Relaxed structures: Pb2CdSSe2

One point defect at a time was put into Pb2CdSSe2: Se-on-S antisite; Pb vacancy (site 1 of 2); Cd interstitial. The perfect cell has 30 atoms. Its lattice was held, and the atoms relaxed.

Pb2CdSSe2 (Imm2), relaxed in r2SCAN+rVV10:
{"group": "Imm2", "cell": {"a": 4.148, "b": 5.978, "c": 12.517}, "sites": [["Cd", "2a", 0, 0, 0.326], ["Pb", "2a", 0, 0, 0.007], ["Pb", "2a", 0, 0, 0.6658], ["S", "2b", 0, 0.5, 0.6842], ["Se", "2b", 0, 0.5, 0.3355], ["Se", "2b", 0, 0.5, 0.9815]]}

A neutral Se-on-S antisite in Pb2CdSSe2 (Imm2), 30-atom cell, relaxed in r2SCAN:
30
Lattice="6.2529 3.0085 -6.2961 6.2529 3.0085 6.2961 8.3372 -6.017 0" pbc="T T T"
Pb 14.59 -3 -6.22
Pb 12.508 -0.015 -4.204
Pb 8.324 0.064 -4.207
S 12.533 -3.015 -3.975
S 8.345 3.04 -3.981
Cd 14.597 -3.004 -2.194
Cd 10.421 3.008 -2.191
Cd 10.48 -3.013 -2.149
Se 6.247 0.014 -2.078
Se 10.404 0.012 -2.083
Se 14.59 0 -2.065
Se 8.337 -3.008 -0.203
Se 12.509 -3.006 -0.224
Se 8.335 3.004 -0.239
Se 12.508 3.013 -0.239
Pb 4.169 0 0.079
Pb 8.337 -0.009 0.077
Pb 12.48 0.014 0.05
Pb 16.7 -0.014 0.05
Pb 10.419 -2.994 2.092
Pb 6.266 2.944 2.09
Pb 10.421 3.008 2.093
S 6.245 -0.032 2.315
S 10.394 0.007 2.321
Se 14.59 0 2.33
Cd 8.33 -0.004 4.103
Cd 12.447 0.004 4.147
Se 12.523 -3.02 4.213
Se 8.343 2.994 4.218
Se 10.419 -0.002 6.072

A neutral Se-on-S antisite in Pb2CdSSe2 (Imm2), 30-atom cell, relaxed in PBEsol:
30
Lattice="6.1966 2.9733 -6.2063 6.1966 2.9733 6.2063 8.2621 -5.9466 0" pbc="T T T"
Pb 14.461 -2.965 -6.115
Pb 12.395 -0.017 -4.151
Pb 8.246 0.064 -4.157
S 12.416 -2.981 -3.92
S 8.268 3.009 -3.925
Cd 14.466 -2.968 -2.167
Cd 10.328 2.973 -2.166
Cd 10.387 -2.978 -2.119
Se 10.308 0.01 -2.053
Se 6.19 0.015 -2.042
Se 14.459 0 -2.031
Se 8.262 -2.973 -0.211
Se 12.403 -2.97 -0.224
Se 8.263 2.968 -0.242
Se 12.393 2.978 -0.242
Pb 4.131 0 0.094
Pb 8.26 -0.008 0.091
Pb 12.362 0.012 0.065
Pb 16.555 -0.012 0.065
Pb 6.212 2.909 2.049
Pb 10.325 -2.956 2.056
Pb 10.328 2.973 2.053
S 6.191 -0.035 2.281
S 10.304 0.008 2.287
Se 14.459 0 2.297
Cd 8.255 -0.005 4.039
Cd 12.334 0.005 4.087
Se 12.413 -2.984 4.153
Se 8.269 2.958 4.165
Se 10.318 -0.003 5.983

A neutral Se-on-S antisite in Pb2CdSSe2 (Imm2), 30-atom cell, relaxed in r2SCAN+rVV10:
30
Lattice="6.2225 2.9892 -6.2585 6.2225 2.9892 6.2585 8.2966 -5.9783 0" pbc="T T T"
Pb 14.52 -2.981 -6.175
Pb 12.447 -0.016 -4.182
Pb 8.282 0.063 -4.188
S 12.47 -2.997 -3.953
S 8.303 3.023 -3.958
Cd 14.526 -2.984 -2.179
Cd 10.371 2.989 -2.179
Cd 10.427 -2.994 -2.135
Se 6.216 0.013 -2.062
Se 10.352 0.008 -2.073
Se 14.519 0 -2.052
Se 8.297 -2.989 -0.207
Se 12.452 -2.986 -0.221
Se 8.297 2.985 -0.24
Se 12.444 2.994 -0.24
Pb 4.148 0 0.086
Pb 8.295 -0.008 0.083
Pb 12.416 0.013 0.057
Pb 16.622 -0.013 0.057
Pb 10.369 -2.973 2.076
Pb 6.237 2.926 2.071
Pb 10.371 2.989 2.076
S 6.216 -0.034 2.3
S 10.346 0.008 2.306
Se 14.519 0 2.31
Cd 8.29 -0.005 4.08
Cd 12.388 0.005 4.123
Se 12.464 -2.997 4.186
Se 8.303 2.977 4.196
Se 10.363 -0.003 6.037

A neutral Pb vacancy (site 1 of 2) in Pb2CdSSe2 (Imm2), 30-atom cell, relaxed in r2SCAN:
29
Lattice="6.2529 3.0085 -6.2961 6.2529 3.0085 6.2961 8.3372 -6.017 0" pbc="T T T"
Pb 12.541 -0.095 -4.236
Pb 8.302 0.095 -4.236
S 12.307 -2.997 -3.927
S 8.536 2.997 -3.927
Cd 10.366 -2.972 -2.161
Cd 6.253 3.008 -2.23
Cd 10.477 2.972 -2.161
Se 14.543 -0.252 -2.072
Se 10.421 0 -2.145
Se 6.3 0.252 -2.072
Se 8.288 -2.977 -0.325
Se 12.555 2.977 -0.325
Se 12.469 -3.04 -0.107
Se 8.374 3.04 -0.107
Pb 8.33 -0.077 0.078
Pb 4.102 0.032 0.103
Pb 16.741 -0.032 0.103
Pb 12.513 0.077 0.078
Pb 10.434 -3.087 2.123
Pb 6.253 3.008 2.129
Pb 10.409 3.087 2.123
S 6.34 -0.017 2.252
S 14.503 0.017 2.252
S 10.421 0 2.357
Cd 12.51 -0.225 4.092
Cd 8.333 0.225 4.092
Se 12.444 -3.039 4.196
Se 8.399 3.039 4.196
Se 10.421 0 6.058

A neutral Pb vacancy (site 1 of 2) in Pb2CdSSe2 (Imm2), 30-atom cell, relaxed in PBEsol:
29
Lattice="6.1966 2.9733 -6.2063 6.1966 2.9733 6.2063 8.2621 -5.9466 0" pbc="T T T"
Pb 12.43 -0.081 -4.19
Pb 8.225 0.081 -4.19
S 12.215 -2.963 -3.865
S 8.44 2.963 -3.865
Cd 6.197 2.973 -2.21
Cd 10.285 -2.941 -2.132
Se 10.328 0 -2.102
Cd 10.37 2.941 -2.132
Se 14.419 -0.215 -2.041
Se 6.236 0.215 -2.041
Se 8.223 -2.971 -0.307
Se 12.432 2.971 -0.307
Se 12.374 -2.986 -0.124
Se 8.281 2.986 -0.124
Pb 8.264 -0.076 0.085
Pb 4.083 0.029 0.11
Pb 16.572 -0.029 0.11
Pb 12.391 0.076 0.085
Pb 10.339 -3.045 2.078
Pb 6.197 2.973 2.096
Pb 10.317 3.045 2.078
S 6.272 -0.023 2.234
S 14.384 0.023 2.234
S 10.328 0 2.313
Cd 12.401 -0.203 4.033
Cd 8.254 0.203 4.033
Se 12.338 -3.005 4.147
Se 8.317 3.005 4.147
Se 10.328 0 5.958

A neutral Pb vacancy (site 1 of 2) in Pb2CdSSe2 (Imm2), 30-atom cell, relaxed in r2SCAN+rVV10:
29
Lattice="6.2225 2.9892 -6.2585 6.2225 2.9892 6.2585 8.2966 -5.9783 0" pbc="T T T"
Pb 12.487 -0.089 -4.219
Pb 8.255 0.089 -4.219
S 12.293 -2.984 -3.906
S 8.449 2.984 -3.906
Cd 10.331 -2.97 -2.154
Cd 6.222 2.989 -2.223
Cd 10.41 2.97 -2.154
Se 14.491 -0.167 -2.057
Se 10.371 0 -2.112
Se 6.251 0.167 -2.057
Se 8.264 -2.997 -0.293
Se 12.478 2.997 -0.293
Se 12.429 -3.005 -0.136
Se 8.313 3.005 -0.136
Pb 8.295 -0.095 0.075
Pb 4.075 0.028 0.096
Pb 16.667 -0.028 0.096
Pb 12.447 0.095 0.075
Pb 10.394 -3.054 2.108
Pb 6.222 2.989 2.112
Pb 10.348 3.054 2.108
S 6.283 -0.02 2.246
S 14.459 0.02 2.246
S 10.371 0 2.332
Cd 12.46 -0.165 4.073
Cd 8.281 0.165 4.073
Se 12.409 -3.006 4.179
Se 8.332 3.006 4.179
Se 10.371 0 6.029

A neutral Cd interstitial in Pb2CdSSe2 (Imm2), 30-atom cell, relaxed in r2SCAN:
31
Lattice="6.2529 3.0085 -6.2961 6.2529 3.0085 6.2961 8.3372 -6.017 0" pbc="T T T"
Pb 6.36 2.869 -6.239
Pb 12.511 -1.077 -5.256
Pb 8.334 0.055 -4.141
S 8.361 2.977 -3.947
S 12.631 -3.351 -3.567
Cd 12.377 0.855 -3.322
Cd 10.523 -2.918 -2.169
Cd 14.647 -2.9 -2.076
Cd 10.317 3.349 -2.108
Se 6.207 -0.224 -2.049
Se 14.546 -0.089 -1.97
Se 10.307 -0.122 -1.926
Se 8.524 -2.954 -0.329
Se 8.333 2.989 -0.251
Se 12.415 2.976 -0.164
Se 12.53 -3.01 0.015
Pb 8.278 -0.06 0.149
Pb 16.506 -0.061 0.054
Pb 4.17 -0.003 0.145
Pb 12.457 -0.048 0.207
Pb 10.37 -3.012 2.1
Pb 14.566 -2.819 2.138
Pb 10.438 2.939 2.142
S 10.319 -0.116 2.301
S 14.603 0.051 2.272
S 6.175 0.296 2.525
Cd 12.461 0.049 4.026
Cd 8.299 0.277 4.084
Se 12.51 -2.826 4.198
Se 8.369 3.076 4.333
Se 10.155 0.046 6.004

A neutral Cd interstitial in Pb2CdSSe2 (Imm2), 30-atom cell, relaxed in PBEsol:
31
Lattice="6.1966 2.9733 -6.2063 6.1966 2.9733 6.2063 8.2621 -5.9466 0" pbc="T T T"
Pb 6.244 2.888 -6.133
Pb 12.364 -0.82 -4.94
Pb 8.229 0.035 -4.125
S 8.284 2.945 -3.867
S 12.543 -3.326 -3.693
Cd 12.32 1.067 -2.829
Cd 10.459 -2.969 -2.187
Cd 10.189 3.391 -2.113
Se 10.195 -0.26 -1.988
Se 6.162 -0.111 -1.981
Cd 6.231 2.909 -2.039
Se 14.465 -0.238 -1.933
Se 12.32 2.865 -0.365
Se 8.403 -3 -0.306
Se 8.271 2.923 -0.181
Se 12.386 -3.042 -0.077
Pb 8.216 -0.054 0.149
Pb 16.442 -0.016 0.107
Pb 4.106 -0.029 0.164
Pb 12.356 -0.126 0.258
Pb 10.359 2.843 2.04
Pb 10.262 -3.005 2.091
Pb 14.437 -2.777 2.075
S 10.25 -0.117 2.295
S 14.428 0.083 2.267
S 6.137 0.327 2.274
Cd 12.352 0.099 4.032
Cd 8.225 0.384 3.962
Se 12.385 -2.779 4.205
Se 8.289 3.103 4.181
Se 10.073 0.001 5.875

A neutral Cd interstitial in Pb2CdSSe2 (Imm2), 30-atom cell, relaxed in r2SCAN+rVV10:
31
Lattice="6.2225 2.9892 -6.2585 6.2225 2.9892 6.2585 8.2966 -5.9783 0" pbc="T T T"
Pb 6.314 2.859 -6.203
Pb 12.454 -1.046 -5.213
Pb 8.285 0.052 -4.123
S 8.315 2.961 -3.913
S 12.575 -3.338 -3.575
Cd 12.33 0.871 -3.276
Cd 10.478 -2.901 -2.175
Cd 10.262 3.313 -2.092
Cd 14.568 -2.919 -2.05
Se 6.181 -0.196 -2.021
Se 14.484 -0.102 -1.955
Se 10.253 -0.111 -1.923
Se 8.491 -2.943 -0.336
Se 12.361 2.948 -0.195
Se 8.296 2.96 -0.223
Se 12.465 -3 -0.004
Pb 16.448 -0.054 0.064
Pb 8.229 -0.063 0.164
Pb 12.393 -0.053 0.208
Pb 4.15 -0.002 0.158
Pb 10.313 -3.009 2.09
Pb 14.501 -2.788 2.122
Pb 10.385 2.897 2.119
S 10.273 -0.12 2.297
S 14.527 0.069 2.264
S 6.143 0.317 2.477
Cd 12.4 0.053 4.016
Cd 8.251 0.281 4.057
Se 12.443 -2.814 4.18
Se 8.33 3.068 4.292
Se 10.103 0.041 5.965
